FePtPdNi5 (P4/mmm)

The starting structure is that of Ni3Fe (Pm-3m), with 1/2 of the Fe replaced by Pt and 1/6 of the Ni replaced by Pd in one ordered arrangement.

The geometry is from PBEsol (VASP, 500 eV cutoff) under symmetry constraints. Values from the machine-learned potential PET-OMat-S follow a separate relaxation.

Computing times, on virtual CPUs of a shared Intel Xeon server
Method | k-points | One run
PBEsol (VASP) | 10×10×5 | not given
rSCAN (Quantum ESPRESSO) | 10×10×5 | 15 min on 16 CPUs
TM (VASP) | 10×10×5 | not given
PET-OMat-S | n/a | under 1 s on 1 CPU
PBEsol+DMFT (w2dynamics) | 12×12×6 | not given
One run is the wall time to compute the 8-atom cell from scratch, at fixed geometry with those k-points, plus any analysis of its bands, orbitals and charges, which differs between methods. DMFT's k-points and times are for primitive cells, which can have fewer atoms, and one run covers its bands and all the iterations of its loop.

The anisotropy is the energy with the spins across an axis, as a mean over such directions, less that with them along it. Here that axis is the crystal's main axis of symmetry. It is the spin-orbit part alone, with no dipolar or shape energy, for a perfectly ordered crystal at 0 K, from the magnetic force theorem on a finer k-mesh than the one listed (in the first method, 18×18×9). In tests on 17 metals, PBEsol gave the measured sign for 16, but came within a factor of two for only 10. Bulk FePtPdNi5 was computed with parallel spins. At its relaxed geometry under PBEsol, the lower of two antiparallel starts ends within 15 meV per magnetic atom, so the true order is left open.

The crystal is tetragonal (P4/mmm). Its primitive cell in fractional coordinates:
a, b, c = 3.672, 3.672, 6.953 Å; α, β, γ = 90°, 90°, 90°
Fe 0 0 0.5
Ni 0 0.5 0.7317
Ni 0.5 0 0.7317
Ni 0 0.5 0.2683
Ni 0.5 0 0.2683
Ni 0.5 0.5 0.5
Pd 0.5 0.5 0
Pt 0 0 0

Formation energy (eV/atom): PBEsol gives −0.033, PET-OMat-S gives −0.048
Spin moment per atom (μB): PBEsol gives 0.81
Volume per atom (Å³): PBEsol gives 11.72, PET-OMat-S gives 12.17
Magnetocrystalline anisotropy (positive for an easy axis), in meV/atom: PBEsol gives −0.079

It has no band gap in PBEsol, and the states at the Fermi level are mainly Ni d. With levels on about a quarter more k-points along each axis than its usual fine mesh, PBEsol gives a magnetocrystalline anisotropy (positive for an easy axis) of −0.061 meV/atom. The hybrid HSE06 in the program VASP has no result, as it failed a test of convergence. Dynamical mean-field theory (PBEsol+DMFT in w2dynamics; U = 6.6 eV and J = 0.82 eV on Fe d; U = 8.5 eV and J = 0.93 eV on Ni d; U = 5.1 eV and J = 0.7 eV on Pd d) describes the paramagnet at 600 K. Such results depend on U and J. The paramagnet is a metal whose carriers scatter off the localised d electrons of Fe, so no mass enhancement is given. It has unscreened d moments of up to 2.6 μB.

At 0 K, PET-OMat-S finds no imaginary vibration in a supercell of 32 atoms.